Relaxed structures: Mg4Pd5Cu

In Mg4Pd5Cu, one Pd atom in 20 (next to 4 Cu, 4 Mg and 6 Pd) was replaced by Ag, Pt or Au. All runs used one cell of 40 atoms, in which the atoms and the lattice relaxed.

Mg4Pd5Cu (P4/mmm), relaxed in vdW-DF2 (VASP):
{"group": "P4/mmm", "cell": {"a": 3.276, "c": 15.495}, "sites": [["Cu", "1b", 0, 0, 0.5], ["Mg", "2g", 0, 0, 0.1025], ["Mg", "2g", 0, 0, 0.3088], ["Pd", "1c", 0.5, 0.5, 0], ["Pd", "2h", 0.5, 0.5, 0.2038], ["Pd", "2h", 0.5, 0.5, 0.4049]]}

Mg4Pd5Cu (P4/mmm), relaxed in r2SCAN+D3(BJ)-ATM (our DFT code):
{"group": "P4/mmm", "cell": {"a": 3.152, "c": 15.041}, "sites": [["Cu", "1b", 0, 0, 0.5], ["Mg", "2g", 0, 0, 0.1028], ["Mg", "2g", 0, 0, 0.3094], ["Pd", "1c", 0.5, 0.5, 0], ["Pd", "2h", 0.5, 0.5, 0.2049], ["Pd", "2h", 0.5, 0.5, 0.408]]}

Ag substituting for Pd (next to 4 Cu, 4 Mg and 6 Pd) in Mg4Pd5Cu (P4/mmm), 1 in 20, relaxed in r2SCAN (our DFT code):
{"group": "I4mm", "cell": {"a": 6.353, "c": 30.14}, "sites": [["Ag", "2a", 0, 0, 0.4551], ["Cu", "8c", 0.2464, 0.2464, 0.0005], ["Mg", "8c", 0.2457, 0.2457, 0.9039], ["Mg", "8c", 0.2491, 0.2491, 0.3011], ["Mg", "8c", 0.2498, 0.2498, 0.6985], ["Mg", "8c", 0.25, 0.25, 0.5955], ["Pd", "2a", 0, 0, 0.0469], ["Pd", "2a", 0, 0, 0.1477], ["Pd", "2a", 0, 0, 0.2497], ["Pd", "2a", 0, 0, 0.3533], ["Pd", "2a", 0, 0, 0.5465], ["Pd", "2a", 0, 0, 0.6476], ["Pd", "2a", 0, 0, 0.75], ["Pd", "2a", 0, 0, 0.8513], ["Pd", "2a", 0, 0, 0.9542], ["Pd", "4b", 0, 0.5, 0.0461], ["Pd", "4b", 0, 0.5, 0.1476], ["Pd", "4b", 0, 0.5, 0.2499], ["Pd", "4b", 0, 0.5, 0.3523], ["Pd", "4b", 0, 0.5, 0.454]]}

Ag substituting for Pd (next to 4 Cu, 4 Mg and 6 Pd) in Mg4Pd5Cu (P4/mmm), 1 in 20, relaxed in PBEsol (our DFT code):
{"group": "I4mm", "cell": {"a": 6.328, "c": 29.976}, "sites": [["Ag", "2a", 0, 0, 0.4551], ["Cu", "8c", 0.2469, 0.2469, 0.0005], ["Mg", "8c", 0.2459, 0.2459, 0.9042], ["Mg", "8c", 0.2491, 0.2491, 0.3012], ["Mg", "8c", 0.2498, 0.2498, 0.6985], ["Mg", "8c", 0.25, 0.25, 0.0953], ["Pd", "2a", 0, 0, 0.0465], ["Pd", "2a", 0, 0, 0.1475], ["Pd", "2a", 0, 0, 0.2497], ["Pd", "2a", 0, 0, 0.3533], ["Pd", "2a", 0, 0, 0.5462], ["Pd", "2a", 0, 0, 0.6475], ["Pd", "2a", 0, 0, 0.75], ["Pd", "2a", 0, 0, 0.8514], ["Pd", "2a", 0, 0, 0.9545], ["Pd", "4b", 0, 0.5, 0.0458], ["Pd", "4b", 0, 0.5, 0.1475], ["Pd", "4b", 0, 0.5, 0.2499], ["Pd", "4b", 0, 0.5, 0.3524], ["Pd", "4b", 0, 0.5, 0.4542]]}

Ag substituting for Pd (next to 4 Cu, 4 Mg and 6 Pd) in Mg4Pd5Cu (P4/mmm), 1 in 20, relaxed in vdW-DF2 (VASP):
{"group": "I4mm", "cell": {"a": 6.574, "c": 30.957}, "sites": [["Ag", "2a", 0, 0, 0.4541], ["Cu", "8c", 0.2455, 0.2455, 0.0006], ["Mg", "8c", 0.245, 0.245, 0.9033], ["Mg", "8c", 0.2489, 0.2489, 0.3009], ["Mg", "8c", 0.2498, 0.2498, 0.5959], ["Mg", "8c", 0.2498, 0.2498, 0.6987], ["Pd", "2a", 0, 0, 0.0488], ["Pd", "2a", 0, 0, 0.1483], ["Pd", "2a", 0, 0, 0.2497], ["Pd", "2a", 0, 0, 0.353], ["Pd", "2a", 0, 0, 0.5481], ["Pd", "2a", 0, 0, 0.6483], ["Pd", "2a", 0, 0, 0.7499], ["Pd", "2a", 0, 0, 0.8505], ["Pd", "2a", 0, 0, 0.9525], ["Pd", "4b", 0, 0.5, 0.0477], ["Pd", "4b", 0, 0.5, 0.1482], ["Pd", "4b", 0, 0.5, 0.2499], ["Pd", "4b", 0, 0.5, 0.3516], ["Pd", "4b", 0, 0.5, 0.4521]]}

Ag substituting for Pd (next to 4 Cu, 4 Mg and 6 Pd) in Mg4Pd5Cu (P4/mmm), 1 in 20, relaxed in r2SCAN+D3(BJ)-ATM (our DFT code):
{"group": "I4mm", "cell": {"a": 6.327, "c": 30.039}, "sites": [["Ag", "2a", 0, 0, 0.455], ["Cu", "8c", 0.2466, 0.2466, 0.0005], ["Mg", "8c", 0.2458, 0.2458, 0.9039], ["Mg", "8c", 0.2491, 0.2491, 0.3011], ["Mg", "8c", 0.2498, 0.2498, 0.6986], ["Mg", "8c", 0.25, 0.25, 0.5955], ["Pd", "2a", 0, 0, 0.0469], ["Pd", "2a", 0, 0, 0.1477], ["Pd", "2a", 0, 0, 0.2497], ["Pd", "2a", 0, 0, 0.3532], ["Pd", "2a", 0, 0, 0.5465], ["Pd", "2a", 0, 0, 0.6476], ["Pd", "2a", 0, 0, 0.75], ["Pd", "2a", 0, 0, 0.8513], ["Pd", "2a", 0, 0, 0.9541], ["Pd", "4b", 0, 0.5, 0.0461], ["Pd", "4b", 0, 0.5, 0.1476], ["Pd", "4b", 0, 0.5, 0.2499], ["Pd", "4b", 0, 0.5, 0.3522], ["Pd", "4b", 0, 0.5, 0.4539]]}

Pt substituting for Pd (next to 4 Cu, 4 Mg and 6 Pd) in Mg4Pd5Cu (P4/mmm), 1 in 20, relaxed in r2SCAN (our DFT code):
{"group": "I4mm", "cell": {"a": 6.329, "c": 30.195}, "sites": [["Cu", "8c", 0.2495, 0.2495, 0.4999], ["Mg", "8c", 0.2493, 0.2493, 0.4049], ["Mg", "8c", 0.2497, 0.2497, 0.8014], ["Mg", "8c", 0.2498, 0.2498, 0.0952], ["Mg", "8c", 0.25, 0.25, 0.1986], ["Pd", "2a", 0, 0, 0.0456], ["Pd", "2a", 0, 0, 0.1476], ["Pd", "2a", 0, 0, 0.2502], ["Pd", "2a", 0, 0, 0.3525], ["Pd", "2a", 0, 0, 0.5461], ["Pd", "2a", 0, 0, 0.6474], ["Pd", "2a", 0, 0, 0.7499], ["Pd", "2a", 0, 0, 0.8528], ["Pd", "2a", 0, 0, 0.9539], ["Pd", "4b", 0, 0.5, 0.0461], ["Pd", "4b", 0, 0.5, 0.1475], ["Pd", "4b", 0, 0.5, 0.25], ["Pd", "4b", 0, 0.5, 0.3523], ["Pd", "4b", 0, 0.5, 0.4541], ["Pt", "2a", 0, 0, 0.4543]]}

Pt substituting for Pd (next to 4 Cu, 4 Mg and 6 Pd) in Mg4Pd5Cu (P4/mmm), 1 in 20, relaxed in PBEsol (our DFT code):
{"group": "I4mm", "cell": {"a": 6.305, "c": 30.042}, "sites": [["Cu", "8c", 0.2497, 0.2497, 0.4999], ["Mg", "8c", 0.2496, 0.2496, 0.4049], ["Mg", "8c", 0.2498, 0.2498, 0.0951], ["Mg", "8c", 0.2499, 0.2499, 0.8015], ["Mg", "8c", 0.25, 0.25, 0.6985], ["Pd", "2a", 0, 0, 0.0454], ["Pd", "2a", 0, 0, 0.1475], ["Pd", "2a", 0, 0, 0.2502], ["Pd", "2a", 0, 0, 0.3527], ["Pd", "2a", 0, 0, 0.5459], ["Pd", "2a", 0, 0, 0.6473], ["Pd", "2a", 0, 0, 0.7499], ["Pd", "2a", 0, 0, 0.8528], ["Pd", "2a", 0, 0, 0.9541], ["Pd", "4b", 0, 0.5, 0.0458], ["Pd", "4b", 0, 0.5, 0.1474], ["Pd", "4b", 0, 0.5, 0.25], ["Pd", "4b", 0, 0.5, 0.3524], ["Pd", "4b", 0, 0.5, 0.4543], ["Pt", "2a", 0, 0, 0.4546]]}

Pt substituting for Pd (next to 4 Cu, 4 Mg and 6 Pd) in Mg4Pd5Cu (P4/mmm), 1 in 20, relaxed in vdW-DF2 (VASP):
{"group": "I4mm", "cell": {"a": 6.552, "c": 31.001}, "sites": [["Cu", "8c", 0.2497, 0.2497, 0.5], ["Mg", "8c", 0.2491, 0.2491, 0.4045], ["Mg", "8c", 0.2496, 0.2496, 0.8012], ["Mg", "8c", 0.2498, 0.2498, 0.0956], ["Mg", "8c", 0.2499, 0.2499, 0.1988], ["Pd", "2a", 0, 0, 0.0473], ["Pd", "2a", 0, 0, 0.1482], ["Pd", "2a", 0, 0, 0.2502], ["Pd", "2a", 0, 0, 0.3515], ["Pd", "2a", 0, 0, 0.5477], ["Pd", "2a", 0, 0, 0.648], ["Pd", "2a", 0, 0, 0.7498], ["Pd", "2a", 0, 0, 0.8522], ["Pd", "2a", 0, 0, 0.9522], ["Pd", "4b", 0, 0.5, 0.0478], ["Pd", "4b", 0, 0.5, 0.1481], ["Pd", "4b", 0, 0.5, 0.25], ["Pd", "4b", 0, 0.5, 0.3517], ["Pd", "4b", 0, 0.5, 0.4525], ["Pt", "2a", 0, 0, 0.4523]]}

Pt substituting for Pd (next to 4 Cu, 4 Mg and 6 Pd) in Mg4Pd5Cu (P4/mmm), 1 in 20, relaxed in r2SCAN+D3(BJ)-ATM (our DFT code):
{"group": "I4mm", "cell": {"a": 6.303, "c": 30.098}, "sites": [["Cu", "8c", 0.2496, 0.2496, 0.4999], ["Mg", "8c", 0.2494, 0.2494, 0.4048], ["Mg", "8c", 0.2498, 0.2498, 0.8014], ["Mg", "8c", 0.2498, 0.2498, 0.0953], ["Mg", "8c", 0.25, 0.25, 0.1986], ["Pd", "2a", 0, 0, 0.0457], ["Pd", "2a", 0, 0, 0.1476], ["Pd", "2a", 0, 0, 0.2502], ["Pd", "2a", 0, 0, 0.3524], ["Pd", "2a", 0, 0, 0.5462], ["Pd", "2a", 0, 0, 0.6474], ["Pd", "2a", 0, 0, 0.7499], ["Pd", "2a", 0, 0, 0.8527], ["Pd", "2a", 0, 0, 0.9538], ["Pd", "4b", 0, 0.5, 0.0462], ["Pd", "4b", 0, 0.5, 0.1475], ["Pd", "4b", 0, 0.5, 0.25], ["Pd", "4b", 0, 0.5, 0.3523], ["Pd", "4b", 0, 0.5, 0.454], ["Pt", "2a", 0, 0, 0.4542]]}

Au substituting for Pd (next to 4 Cu, 4 Mg and 6 Pd) in Mg4Pd5Cu (P4/mmm), 1 in 20, relaxed in r2SCAN (our DFT code):
{"group": "I4mm", "cell": {"a": 6.353, "c": 30.129}, "sites": [["Au", "2a", 0, 0, 0.4543], ["Cu", "8c", 0.2472, 0.2472, 0.0004], ["Mg", "8c", 0.2471, 0.2471, 0.9042], ["Mg", "8c", 0.2497, 0.2497, 0.3012], ["Mg", "8c", 0.2498, 0.2498, 0.0954], ["Mg", "8c", 0.2498, 0.2498, 0.6986], ["Pd", "2a", 0, 0, 0.0465], ["Pd", "2a", 0, 0, 0.1477], ["Pd", "2a", 0, 0, 0.2499], ["Pd", "2a", 0, 0, 0.3528], ["Pd", "2a", 0, 0, 0.5465], ["Pd", "2a", 0, 0, 0.6474], ["Pd", "2a", 0, 0, 0.7498], ["Pd", "2a", 0, 0, 0.8518], ["Pd", "2a", 0, 0, 0.9541], ["Pd", "4b", 0, 0.5, 0.0462], ["Pd", "4b", 0, 0.5, 0.1476], ["Pd", "4b", 0, 0.5, 0.2499], ["Pd", "4b", 0, 0.5, 0.3522], ["Pd", "4b", 0, 0.5, 0.454]]}

Au substituting for Pd (next to 4 Cu, 4 Mg and 6 Pd) in Mg4Pd5Cu (P4/mmm), 1 in 20, relaxed in PBEsol (our DFT code):
{"group": "I4mm", "cell": {"a": 6.328, "c": 29.969}, "sites": [["Au", "2a", 0, 0, 0.4546], ["Cu", "8c", 0.2474, 0.2474, 0.0004], ["Mg", "8c", 0.247, 0.247, 0.9044], ["Mg", "8c", 0.2496, 0.2496, 0.3012], ["Mg", "8c", 0.2497, 0.2497, 0.0953], ["Mg", "8c", 0.2498, 0.2498, 0.6985], ["Pd", "2a", 0, 0, 0.0462], ["Pd", "2a", 0, 0, 0.1476], ["Pd", "2a", 0, 0, 0.2499], ["Pd", "2a", 0, 0, 0.353], ["Pd", "2a", 0, 0, 0.5463], ["Pd", "2a", 0, 0, 0.6473], ["Pd", "2a", 0, 0, 0.7499], ["Pd", "2a", 0, 0, 0.8518], ["Pd", "2a", 0, 0, 0.9543], ["Pd", "4b", 0, 0.5, 0.046], ["Pd", "4b", 0, 0.5, 0.1475], ["Pd", "4b", 0, 0.5, 0.2499], ["Pd", "4b", 0, 0.5, 0.3523], ["Pd", "4b", 0, 0.5, 0.4542]]}

Au substituting for Pd (next to 4 Cu, 4 Mg and 6 Pd) in Mg4Pd5Cu (P4/mmm), 1 in 20, relaxed in vdW-DF2 (VASP):
{"group": "I4mm", "cell": {"a": 6.576, "c": 30.945}, "sites": [["Au", "2a", 0, 0, 0.4527], ["Cu", "8c", 0.246, 0.246, 0.0007], ["Mg", "8c", 0.2465, 0.2465, 0.9036], ["Mg", "8c", 0.2497, 0.2497, 0.3009], ["Mg", "8c", 0.2499, 0.2499, 0.6987], ["Mg", "8c", 0.25, 0.25, 0.5959], ["Pd", "2a", 0, 0, 0.0485], ["Pd", "2a", 0, 0, 0.1484], ["Pd", "2a", 0, 0, 0.2499], ["Pd", "2a", 0, 0, 0.3519], ["Pd", "2a", 0, 0, 0.548], ["Pd", "2a", 0, 0, 0.6481], ["Pd", "2a", 0, 0, 0.7497], ["Pd", "2a", 0, 0, 0.8511], ["Pd", "2a", 0, 0, 0.9524], ["Pd", "4b", 0, 0.5, 0.0479], ["Pd", "4b", 0, 0.5, 0.1482], ["Pd", "4b", 0, 0.5, 0.2499], ["Pd", "4b", 0, 0.5, 0.3516], ["Pd", "4b", 0, 0.5, 0.4523]]}

Au substituting for Pd (next to 4 Cu, 4 Mg and 6 Pd) in Mg4Pd5Cu (P4/mmm), 1 in 20, relaxed in r2SCAN+D3(BJ)-ATM (our DFT code):
{"group": "I4mm", "cell": {"a": 6.327, "c": 30.028}, "sites": [["Au", "2a", 0, 0, 0.4543], ["Cu", "8c", 0.2472, 0.2472, 0.0005], ["Mg", "8c", 0.2471, 0.2471, 0.9042], ["Mg", "8c", 0.2497, 0.2497, 0.3011], ["Mg", "8c", 0.2498, 0.2498, 0.0955], ["Mg", "8c", 0.2499, 0.2499, 0.6986], ["Pd", "2a", 0, 0, 0.0466], ["Pd", "2a", 0, 0, 0.1478], ["Pd", "2a", 0, 0, 0.2499], ["Pd", "2a", 0, 0, 0.3528], ["Pd", "2a", 0, 0, 0.5466], ["Pd", "2a", 0, 0, 0.6474], ["Pd", "2a", 0, 0, 0.7498], ["Pd", "2a", 0, 0, 0.8517], ["Pd", "2a", 0, 0, 0.954], ["Pd", "4b", 0, 0.5, 0.0463], ["Pd", "4b", 0, 0.5, 0.1476], ["Pd", "4b", 0, 0.5, 0.2499], ["Pd", "4b", 0, 0.5, 0.3522], ["Pd", "4b", 0, 0.5, 0.4539]]}
